Relaxed structures: Au4Zn

Biaxial strain was applied to Au4Zn in the (0001) plane. Positive strain is tensile. Indices refer to the conventional cell of the ordered crystal (R-3m). On the cubic axes of the simpler crystal in which Zn and Au aren't told apart, (0001) is of the type {111}. The atoms and the rest of the lattice relaxed, so that the only stress is the imposed one.

Au4Zn (R-3m), relaxed in PBE (VASP):
{"group": "R-3m", "cell": {"a": 2.929, "c": 35.047}, "sites": [["Au", "6c", 0, 0, 0.2016], ["Au", "6c", 0, 0, 0.3945], ["Zn", "3a", 0, 0, 0]]}

Au4Zn (R-3m), -2.4% biaxial strain in the (0001) plane, relaxed in PBE (VASP):
{"group": "R-3m", "cell": {"a": 2.859, "c": 35.982}, "sites": [["Au", "6c", 0, 0, 0.2017], ["Au", "6c", 0, 0, 0.3945], ["Zn", "3a", 0, 0, 0]]}

Au4Zn (R-3m), -1.2% biaxial strain in the (0001) plane, relaxed in PBE (VASP):
{"group": "R-3m", "cell": {"a": 2.894, "c": 35.523}, "sites": [["Au", "6c", 0, 0, 0.2016], ["Au", "6c", 0, 0, 0.3946], ["Zn", "3a", 0, 0, 0]]}

Au4Zn (R-3m), +1.2% biaxial strain in the (0001) plane, relaxed in PBE (VASP):
{"group": "R-3m", "cell": {"a": 2.964, "c": 34.519}, "sites": [["Au", "6c", 0, 0, 0.2015], ["Au", "6c", 0, 0, 0.3946], ["Zn", "3a", 0, 0, 0]]}

Au4Zn (R-3m), +2.4% biaxial strain in the (0001) plane, relaxed in PBE (VASP):
{"group": "R-3m", "cell": {"a": 2.999, "c": 33.87}, "sites": [["Au", "6c", 0, 0, 0.2014], ["Au", "6c", 0, 0, 0.3949], ["Zn", "3a", 0, 0, 0]]}

Au4Zn (R-3m), +2.4% biaxial strain in the (0001) plane, other dimensions held, relaxed in PBE (VASP):
{"group": "R-3m", "cell": {"a": 2.999, "c": 35.047}, "sites": [["Au", "6c", 0, 0, 0.2015], ["Au", "6c", 0, 0, 0.3944], ["Zn", "3a", 0, 0, 0]]}
